Relaxed structures: Zn2InAl3O8

One point defect at a time was put into Zn2InAl3O8: O vacancy (next to 3 Al and 1 Zn); Zn-on-Al antisite; Al-on-Zn antisite. The perfect cell has 28 atoms. Its lattice was held, and the atoms relaxed.

Zn2InAl3O8 (R-3m), relaxed in r2SCAN+D4:
{"group": "R-3m", "cell": {"a": 5.768, "c": 14.782}, "sites": [["Al", "9e", 0, 0.5, 0], ["In", "3b", 0, 0, 0.5], ["O", "6c", 0, 0, 0.2623], ["O", "18h", 0.0236, 0.5118, 0.2641], ["Zn", "6c", 0, 0, 0.1246]]}

A neutral O vacancy (next to 3 Al and 1 Zn) in Zn2InAl3O8 (R-3m), 28-atom cell, relaxed in r2SCAN:
27
Lattice="-5.7845 0 0 2.8922 -5.0095 0 2.8922 -1.6698 9.8773" pbc="T T T"
O -2.892 -3.212 1.022
O -4.228 -0.899 1.022
O -1.557 -0.899 1.022
Zn 2.892 -5.01 1.869
In -2.892 -1.67 2.506
Zn 0 -3.34 2.82
O 0 -5.117 3.935
O 2.892 -5.01 3.895
O -1.539 -2.451 3.935
O 1.539 -2.451 3.935
Al -2.892 -3.338 4.93
Al -4.337 -0.836 4.93
Al -1.447 -0.836 4.93
O -1.563 -4.242 5.983
O 1.563 -4.242 5.983
O -2.892 -1.67 6.034
O 0 -1.535 5.983
Zn 0 -3.34 6.678
In 2.892 -5.01 7.421
Zn -2.892 -1.67 8.052
O 0 -3.34 8.808
O 1.568 -5.774 8.916
O 4.216 -5.774 8.916
O 2.892 -3.48 8.916
Al -1.402 -4.149 9.868
Al 1.402 -4.149 9.868
Al 0 -1.721 9.868

A neutral O vacancy (next to 3 Al and 1 Zn) in Zn2InAl3O8 (R-3m), 28-atom cell, relaxed in PBEsol:
27
Lattice="-5.7933 0 0 2.8967 -5.0172 0 2.8967 -1.6724 9.8734" pbc="T T T"
O -2.897 -3.223 1.025
O -4.24 -0.897 1.025
O -1.554 -0.897 1.025
Zn 2.897 -5.017 1.874
In -2.897 -1.672 2.505
Zn 0 -3.345 2.82
O 0 -5.118 3.928
O 2.897 -5.017 3.891
O -1.536 -2.458 3.928
O 1.536 -2.458 3.928
Al -2.897 -3.343 4.927
Al -4.344 -0.837 4.927
Al -1.45 -0.837 4.927
O -1.561 -4.246 5.982
O 1.561 -4.246 5.982
O -2.897 -1.672 6.029
O 0 -1.543 5.982
Zn 0 -3.345 6.691
In 2.897 -5.017 7.416
Zn -2.897 -1.672 8.043
O 0 -3.345 8.803
O 1.566 -5.786 8.908
O 4.228 -5.786 8.908
O 2.897 -3.48 8.908
Al -1.406 -4.157 9.866
Al 1.406 -4.157 9.866
Al 0 -1.721 9.866

A neutral O vacancy (next to 3 Al and 1 Zn) in Zn2InAl3O8 (R-3m), 28-atom cell, relaxed in r2SCAN+D4:
27
Lattice="-5.7684 0 0 2.8842 -4.9956 0 2.8842 -1.6652 9.8545" pbc="T T T"
O -2.884 -3.205 1.021
O -4.218 -0.895 1.021
O -1.551 -0.895 1.021
Zn 2.884 -4.996 1.868
In -2.884 -1.665 2.5
Zn 0 -3.33 2.806
O 0 -5.099 3.923
O 2.884 -4.996 3.885
O -1.532 -2.446 3.923
O 1.532 -2.446 3.923
Al -2.884 -3.329 4.918
Al -4.325 -0.833 4.918
Al -1.443 -0.833 4.918
O -1.557 -4.229 5.97
O 1.557 -4.229 5.97
O -2.884 -1.665 6.018
O 0 -1.532 5.97
Zn 0 -3.33 6.673
In 2.884 -4.996 7.404
Zn -2.884 -1.665 8.031
O 0 -3.33 8.787
O 1.562 -5.759 8.895
O 4.207 -5.759 8.895
O 2.884 -3.469 8.895
Al -1.4 -4.138 9.848
Al 1.4 -4.138 9.848
Al 0 -1.714 9.848

A neutral Zn-on-Al antisite in Zn2InAl3O8 (R-3m), 28-atom cell, spin-polarized, relaxed in r2SCAN:
{"group": "C2/m", "cell": {"a": 10.019, "b": 5.784, "c": 10.427, "beta": 108.68}, "sites": [["Al", "2b", 0, 0.5, 0], ["Al", "4e", 0.25, 0.25, 0], ["Al", "4f", 0.25, 0.25, 0.5], ["In", "4i", 0.2494, 0.5, 0.2496], ["O", "4i", 0.1314, 0.5, 0.8943], ["O", "4i", 0.14, 0, 0.3896], ["O", "4i", 0.1431, 0.5, 0.3952], ["O", "4i", 0.1436, 0, 0.8959], ["O", "8j", 0.1237, 0.2682, 0.103], ["O", "8j", 0.1311, 0.2425, 0.6087], ["Zn", "2c", 0, 0, 0.5], ["Zn", "4i", 0.0615, 0.5, 0.6892], ["Zn", "4i", 0.0628, 0, 0.1852]]}

A neutral Zn-on-Al antisite in Zn2InAl3O8 (R-3m), 28-atom cell, spin-polarized, relaxed in PBEsol:
{"group": "C2/m", "cell": {"a": 10.034, "b": 5.793, "c": 10.425, "beta": 108.71}, "sites": [["Al", "2b", 0, 0.5, 0], ["Al", "4e", 0.25, 0.25, 0], ["Al", "4f", 0.25, 0.25, 0.5], ["In", "4i", 0.2496, 0.5, 0.2497], ["O", "4i", 0.1313, 0.5, 0.8941], ["O", "4i", 0.1402, 0, 0.3893], ["O", "4i", 0.1425, 0.5, 0.395], ["O", "4i", 0.143, 0, 0.8958], ["O", "8j", 0.1235, 0.2675, 0.1032], ["O", "8j", 0.1308, 0.243, 0.6088], ["Zn", "2c", 0, 0, 0.5], ["Zn", "4i", 0.0617, 0.5, 0.6896], ["Zn", "4i", 0.063, 0, 0.186]]}

A neutral Zn-on-Al antisite in Zn2InAl3O8 (R-3m), 28-atom cell, spin-polarized, relaxed in r2SCAN+D4:
{"group": "C2/m", "cell": {"a": 9.991, "b": 5.768, "c": 10.402, "beta": 108.67}, "sites": [["Al", "2b", 0, 0.5, 0], ["Al", "4e", 0.25, 0.25, 0], ["Al", "4f", 0.25, 0.25, 0.5], ["In", "4i", 0.2495, 0.5, 0.2496], ["O", "4i", 0.1314, 0.5, 0.8942], ["O", "4i", 0.1399, 0, 0.3895], ["O", "4i", 0.143, 0.5, 0.3952], ["O", "4i", 0.1434, 0, 0.8959], ["O", "8j", 0.1236, 0.268, 0.103], ["O", "8j", 0.1309, 0.2428, 0.6087], ["Zn", "2c", 0, 0, 0.5], ["Zn", "4i", 0.0615, 0.5, 0.6895], ["Zn", "4i", 0.0629, 0, 0.1856]]}

A neutral Al-on-Zn antisite in Zn2InAl3O8 (R-3m), 28-atom cell, relaxed in r2SCAN:
28
Lattice="-5.7845 0 0 2.8922 -5.0095 0 2.8922 -1.6698 9.8773" pbc="T T T"
Al 0 -4.987 0.014
Al -1.427 -2.516 0.014
Al 1.427 -2.516 0.014
O -2.892 -3.332 1.14
O 0 -3.34 1.076
O -4.332 -0.839 1.14
O -1.453 -0.839 1.14
Al 2.892 -5.01 1.828
In -2.892 -1.67 2.479
Zn 0 -3.34 3.124
O 2.892 -5.01 3.661
O 0 -5.131 3.896
O -1.551 -2.444 3.896
O 1.551 -2.444 3.896
Al -2.892 -3.322 4.917
Al -4.323 -0.844 4.917
Al -1.461 -0.844 4.917
O -1.575 -4.249 5.875
O 1.575 -4.249 5.875
O -2.892 -1.67 5.947
O 0 -1.52 5.875
Zn 0 -3.34 6.684
In 2.892 -5.01 7.394
Zn -2.892 -1.67 8.001
O 1.547 -5.786 8.895
O 4.237 -5.786 8.895
O 2.892 -3.456 8.895
O 0 -3.34 9.061

A neutral Al-on-Zn antisite in Zn2InAl3O8 (R-3m), 28-atom cell, relaxed in PBEsol:
28
Lattice="-5.7933 0 0 2.8967 -5.0172 0 2.8967 -1.6724 9.8734" pbc="T T T"
Al 0 -4.996 0.009
Al -1.43 -2.519 0.009
Al 1.43 -2.519 0.009
O -2.897 -3.333 1.125
O 0 -3.345 1.073
O -4.335 -0.842 1.125
O -1.459 -0.842 1.125
Al 2.897 -5.017 1.828
In -2.897 -1.672 2.48
Zn 0 -3.345 3.116
O 2.897 -5.017 3.674
O 0 -5.133 3.899
O -1.549 -2.451 3.899
O 1.549 -2.451 3.899
Al -2.897 -3.328 4.921
Al -4.331 -0.844 4.921
Al -1.463 -0.844 4.921
O -1.57 -4.251 5.89
O 1.57 -4.251 5.89
O 0 -1.532 5.89
O -2.897 -1.672 5.957
Zn 0 -3.345 6.707
In 2.897 -5.017 7.395
Zn -2.897 -1.672 7.995
O 1.544 -5.798 8.884
O 4.249 -5.798 8.884
O 2.897 -3.455 8.884
O 0 -3.345 9.012

A neutral Al-on-Zn antisite in Zn2InAl3O8 (R-3m), 28-atom cell, relaxed in r2SCAN+D4:
28
Lattice="-5.7684 0 0 2.8842 -4.9956 0 2.8842 -1.6652 9.8545" pbc="T T T"
Al 0 -4.973 0.013
Al -1.423 -2.509 0.013
Al 1.423 -2.509 0.013
O -2.884 -3.322 1.135
O 0 -3.33 1.075
O -4.319 -0.837 1.135
O -1.449 -0.837 1.135
Al 2.884 -4.996 1.823
In -2.884 -1.665 2.473
Zn 0 -3.33 3.114
O 2.884 -4.996 3.653
O 0 -5.115 3.887
O -1.546 -2.438 3.887
O 1.546 -2.438 3.887
Al -2.884 -3.313 4.907
Al -4.311 -0.841 4.907
Al -1.457 -0.841 4.907
O -1.568 -4.236 5.864
O 1.568 -4.236 5.864
O -2.884 -1.665 5.935
O 0 -1.519 5.864
Zn 0 -3.33 6.684
In 2.884 -4.996 7.377
Zn -2.884 -1.665 7.978
O 1.541 -5.771 8.874
O 4.227 -5.771 8.874
O 2.884 -3.445 8.874
O 0 -3.33 9.03
